Relaxed structures: TiWO5

In TiWO5 at 6 GPa, every Ti atom was replaced by V or Zr. Each began in the structure of TiWO5, and the atoms and the lattice relaxed at 6 GPa within its symmetry.

VWO5 (I4mm), at 6 GPa, relaxed in PBE (VASP):
{"group": "I4mm", "cell": {"a": 5.104, "c": 8.686}, "sites": [["O", "2a", 0, 0, 0.0036], ["O", "8c", 0.2473, 0.2473, 0.2484], ["V", "2a", 0, 0, 0.2071], ["W", "2a", 0, 0, 0.7958]]}

ZrWO5 (I4mm), at 6 GPa, relaxed in PBE (VASP):
{"group": "I4mm", "cell": {"a": 5.321, "c": 9.381}, "sites": [["O", "2a", 0, 0, 0.9925], ["O", "8c", 0.2394, 0.2394, 0.7509], ["W", "2a", 0, 0, 0.8005], ["Zr", "2a", 0, 0, 0.2033]]}
